Relaxed structures: SrY2F8

Films of SrY2F8 with (001) faces were cut to different thicknesses. Each has the bulk's composition, and bare surfaces. Indices refer to the conventional cell of the ordered crystal (C2). The in-plane lattice was held at the bulk's, and all atoms relaxed.

SrY2F8 (C2), relaxed in PBEsol (our DFT code):
{"group": "C2", "cell": {"a": 13.043, "b": 4.184, "c": 5.575, "beta": 112.66}, "sites": [["F", "4c", 0.0135, 0.4805, 0.2738], ["F", "4c", 0.098, 0.9862, 0.6799], ["F", "4c", 0.1886, 0.8233, 0.3587], ["F", "4c", 0.1965, 0.315, 0.0704], ["Sr", "2a", 0, 0.9977, 0], ["Y", "4c", 0.1597, 0.5036, 0.6706]]}

SrY2F8 (C2), relaxed in r2SCAN (our DFT code):
{"group": "C2", "cell": {"a": 13.11, "b": 4.206, "c": 5.586, "beta": 112.62}, "sites": [["F", "4c", 0.013, 0.4818, 0.2733], ["F", "4c", 0.0982, 0.9875, 0.678], ["F", "4c", 0.1888, 0.8211, 0.3581], ["F", "4c", 0.1965, 0.3146, 0.0711], ["Sr", "2a", 0, 0.9973, 0], ["Y", "4c", 0.1596, 0.5037, 0.6699]]}

SrY2F8 (C2), relaxed in LDA (SIESTA):
{"group": "C2", "cell": {"a": 12.917, "b": 4.118, "c": 5.495, "beta": 112.92}, "sites": [["F", "4c", 0.0127, 0.4803, 0.2728], ["F", "4c", 0.0972, 0.9855, 0.6802], ["F", "4c", 0.1868, 0.8261, 0.3596], ["F", "4c", 0.1961, 0.3194, 0.075], ["Sr", "2a", 0, 0.994, 0], ["Y", "4c", 0.1598, 0.4992, 0.6695]]}

The (001) surface of SrY2F8 (C2), 5.1 Å film, relaxed in HSE06 (our DFT code):
11
Lattice="4.2186 0 0 -2.1093 6.5645 0 0 0 16.6901" pbc="T T F"
F 0.118 0.781 5.744
F 2.311 3.008 6.313
Y 2.232 0.929 6.581
F -0.245 5.422 7.222
F 3.661 0.419 8.229
Sr 1.924 4.403 8.345
F 1.552 1.823 8.461
F -0.245 3.384 9.468
Y 0.122 1.313 10.109
F 2.311 5.798 10.377
F 2.228 1.461 10.947

The (001) surface of SrY2F8 (C2), 5.1 Å film, relaxed in PBEsol (our DFT code):
11
Lattice="4.1844 0 0 -2.0922 6.5213 0 0 0 16.6901" pbc="T T F"
F 0.112 0.784 5.744
F 2.275 3.001 6.324
Y 2.211 0.926 6.591
F -0.248 5.384 7.245
F 3.667 0.412 8.21
Sr 1.898 4.374 8.345
F 1.575 1.816 8.48
F -0.248 3.365 9.445
Y 0.118 1.301 10.099
F 2.275 5.747 10.366
F 2.205 1.443 10.946

The (001) surface of SrY2F8 (C2), 5.1 Å film, relaxed in r2SCAN (our DFT code):
11
Lattice="4.2065 0 0 -2.1033 6.5547 0 0 0 16.6901" pbc="T T F"
F 0.114 0.787 5.736
F 2.294 3.015 6.315
Y 2.221 0.929 6.583
F -0.252 5.413 7.244
F 3.686 0.415 8.208
Sr 1.901 4.397 8.345
F 1.583 1.824 8.482
F -0.252 3.38 9.446
Y 0.117 1.309 10.107
F 2.294 5.779 10.375
F 2.217 1.451 10.955

The (001) surface of SrY2F8 (C2), 5.1 Å film, relaxed in LDA (SIESTA):
11
Lattice="4.1009 0 0 -2.0504 6.4642 0 0 0 16.6901" pbc="T T F"
F 0.062 0.784 5.718
F 2.167 2.978 6.359
Y 2.117 0.914 6.619
F -0.218 5.325 7.285
F 3.732 0.424 8.12
Sr 1.852 4.336 8.345
F 1.681 1.784 8.57
F -0.218 3.347 9.405
Y 0.067 1.294 10.071
F 2.167 5.694 10.331
F 2.112 1.424 10.972

The (001) surface of SrY2F8 (C2), 10.3 Å film, relaxed in HSE06 (our DFT code):
22
Lattice="4.2186 0 0 -2.1093 6.5645 0 0 0 21.8346" pbc="T T F"
F 0.012 0.285 5.961
F 2.56 2.731 6.274
Y 2.112 0.722 6.692
F -0.132 5.117 7.036
F 0.791 1.939 7.987
Sr 1.996 4.276 8.081
F 3.178 0.271 8.553
F 0.125 3.94 9.724
F 2.216 2.361 9.969
Y 0.046 1.602 10.109
F -1.154 6.183 10.177
F 3.064 0.463 11.657
Y 0.046 5.044 11.726
F 2.216 4.284 11.865
F 0.125 2.705 12.111
F -1.04 6.375 13.282
Sr 1.996 2.369 13.754
F 0.791 4.706 13.847
F -0.132 1.528 14.799
Y 2.112 5.923 15.142
F 2.56 3.914 15.56
F 0.012 6.36 15.874

The (001) surface of SrY2F8 (C2), 10.3 Å film, relaxed in PBEsol (our DFT code):
22
Lattice="4.1844 0 0 -2.0922 6.5213 0 0 0 21.8346" pbc="T T F"
F 0.017 0.251 6.019
F 2.563 2.708 6.323
Y 2.098 0.708 6.74
F -0.107 5.058 7.068
F 0.764 1.93 8.005
Sr 2.001 4.243 8.115
F 3.129 0.259 8.603
F 0.117 3.915 9.724
F 2.195 2.363 9.97
Y 0.046 1.592 10.12
F -1.168 6.12 10.171
F 3.016 0.481 11.664
Y 0.046 5.009 11.714
F 2.195 4.238 11.864
F 0.117 2.686 12.111
F -1.055 6.343 13.231
Sr 2.001 2.358 13.719
F 0.764 4.672 13.829
F -0.107 1.543 14.767
Y 2.098 5.894 15.095
F 2.563 3.894 15.512
F 0.017 6.351 15.815

The (001) surface of SrY2F8 (C2), 10.3 Å film, relaxed in r2SCAN (our DFT code):
22
Lattice="4.2065 0 0 -2.1033 6.5547 0 0 0 21.8346" pbc="T T F"
F 0.016 0.222 6.032
F 2.593 2.707 6.326
Y 2.109 0.7 6.736
F -0.094 5.077 7.062
F 0.762 1.93 8.001
Sr 2.027 4.269 8.123
F 3.134 0.255 8.617
F 0.108 3.929 9.718
F 2.199 2.371 9.98
Y 0.042 1.599 10.122
F -1.179 6.148 10.159
F 3.028 0.487 11.676
Y 0.042 5.036 11.712
F 2.199 4.264 11.854
F 0.108 2.706 12.117
F -1.073 6.38 13.218
Sr 2.027 2.366 13.711
F 0.762 4.705 13.833
F -0.094 1.558 14.773
Y 2.109 5.935 15.098
F 2.593 3.928 15.508
F 0.016 6.413 15.803

The (001) surface of SrY2F8 (C2), 10.3 Å film, relaxed in LDA (SIESTA):
22
Lattice="4.1009 0 0 -2.0504 6.4642 0 0 0 21.8346" pbc="T T F"
F 0.03 0.186 6.146
F 2.571 2.683 6.429
Y 2.069 0.703 6.828
F -0.054 5.006 7.113
F 0.7 1.913 8.045
Sr 2.011 4.231 8.186
F 3.007 0.243 8.713
F 0.101 3.88 9.728
F 2.147 2.375 9.976
Y 0.053 1.576 10.147
F -1.214 6.011 10.165
F 2.887 0.532 11.669
Y 0.053 4.967 11.688
F 2.147 4.169 11.858
F 0.101 2.664 12.106
F -1.094 6.301 13.122
Sr 2.011 2.312 13.649
F 0.7 4.631 13.789
F -0.054 1.538 14.721
Y 2.069 5.841 15.007
F 2.571 3.861 15.406
F 0.03 6.358 15.689

The (001) surface of SrY2F8 (C2), 15.4 Å film, relaxed in HSE06 (our DFT code):
33
Lattice="4.2186 0 0 -2.1093 6.5645 0 0 0 26.9791" pbc="T T F"
F -0.018 0.315 5.911
F 2.53 2.755 6.269
Y 2.084 0.74 6.652
F -0.172 5.14 7.02
F 0.744 1.948 7.947
Sr 1.966 4.3 8.087
F 3.152 0.27 8.516
F 0.107 3.947 9.734
F 2.196 2.354 9.899
Y 0.024 1.601 10.053
F -1.203 6.182 10.169
F 2.955 0.526 11.638
F 2.208 4.23 11.773
Y 0.025 5.051 11.761
F 0.124 2.668 12.09
F -1.232 6.361 13.148
Sr 2.163 2.242 13.49
F 0.878 4.688 13.831
F 0.124 1.815 14.889
F 2.208 0.254 15.206
Y 2.134 5.997 15.218
F -1.263 3.957 15.341
F 0.906 4.866 16.811
Y 0.024 2.883 16.926
F 2.196 2.13 17.08
F 0.107 0.537 17.246
F -1.067 4.213 18.463
Sr 1.966 0.183 18.892
F 0.744 2.536 19.033
F 1.937 5.909 19.96
Y 2.084 3.743 20.327
F 2.53 1.729 20.71
F -0.018 4.169 21.068

The (001) surface of SrY2F8 (C2), 15.4 Å film, relaxed in PBEsol (our DFT code):
33
Lattice="4.1844 0 0 -2.0922 6.5213 0 0 0 26.9791" pbc="T T F"
F -0.008 0.292 5.988
F 2.535 2.743 6.341
Y 2.075 0.736 6.72
F -0.144 5.09 7.074
F 0.722 1.947 7.986
Sr 1.974 4.278 8.145
F 3.108 0.265 8.586
F 0.106 3.929 9.762
F 2.181 2.362 9.92
Y 0.031 1.595 10.085
F -1.214 6.121 10.185
F 2.907 0.543 11.655
F 2.188 4.19 11.798
Y 0.025 5.018 11.775
F 0.121 2.651 12.11
F -1.245 6.328 13.136
Sr 2.148 2.227 13.49
F 0.847 4.648 13.843
F 0.121 1.803 14.869
F 2.188 0.265 15.181
Y 2.117 5.957 15.204
F 2.907 3.912 15.324
F 0.878 4.854 16.794
Y 0.031 2.859 16.894
F 2.181 2.093 17.059
F 0.106 0.525 17.217
F -1.076 4.189 18.393
Sr 1.974 0.176 18.834
F 0.722 2.507 18.993
F 1.948 5.885 19.905
Y 2.075 3.719 20.259
F 2.535 1.711 20.639
F -0.008 4.162 20.991

The (001) surface of SrY2F8 (C2), 15.4 Å film, relaxed in r2SCAN (our DFT code):
33
Lattice="4.2065 0 0 -2.1033 6.5547 0 0 0 26.9791" pbc="T T F"
F -0.007 0.259 5.991
F 2.566 2.735 6.336
Y 2.088 0.721 6.707
F -0.13 5.102 7.062
F 0.724 1.94 7.975
Sr 2.002 4.296 8.147
F 3.116 0.256 8.59
F 0.096 3.936 9.749
F 2.186 2.362 9.928
Y 0.028 1.594 10.081
F -1.217 6.143 10.168
F 2.926 0.534 11.654
F 2.189 4.213 11.786
Y 0.02 5.038 11.768
F 0.112 2.666 12.109
F -1.255 6.361 13.131
Sr 2.156 2.239 13.49
F 0.848 4.671 13.848
F 0.112 1.811 14.87
F 2.189 0.264 15.193
Y 2.124 5.993 15.211
F 2.926 3.943 15.325
F 0.886 4.889 16.811
Y 0.028 2.883 16.898
F 2.186 2.116 17.051
F 0.096 0.541 17.23
F -1.09 4.221 18.389
Sr 2.002 0.181 18.832
F 0.724 2.537 19.004
F 1.974 5.93 19.917
Y 2.088 3.756 20.272
F 2.566 1.742 20.643
F -0.007 4.218 20.989

The (001) surface of SrY2F8 (C2), 15.4 Å film, relaxed in LDA (SIESTA):
33
Lattice="4.1009 0 0 -2.0504 6.4642 0 0 0 26.9791" pbc="T T F"
F 0.014 0.248 6.134
F 2.549 2.732 6.478
Y 2.055 0.743 6.834
F -0.086 5.049 7.156
F 0.675 1.941 8.058
Sr 1.987 4.274 8.251
F 3.006 0.259 8.718
F 0.098 3.9 9.81
F 2.144 2.375 9.967
Y 0.049 1.58 10.144
F -1.236 6.018 10.218
F 2.795 0.573 11.666
F 2.135 4.137 11.837
Y 0.031 4.98 11.794
F 0.109 2.635 12.136
F -1.272 6.287 13.113
Sr 2.109 2.208 13.49
F 0.779 4.592 13.866
F 0.109 1.78 14.843
F 2.135 0.278 15.142
Y 2.082 5.9 15.185
F 2.795 3.842 15.313
Y 0.049 2.835 16.835
F 0.814 4.862 16.762
F 2.144 2.04 17.012
F 0.098 0.515 17.17
F -1.095 4.156 18.261
Sr 1.987 0.141 18.728
F 0.675 2.474 18.921
F 1.965 5.83 19.823
Y 2.055 3.672 20.145
F 2.549 1.683 20.501
F 0.014 4.167 20.845
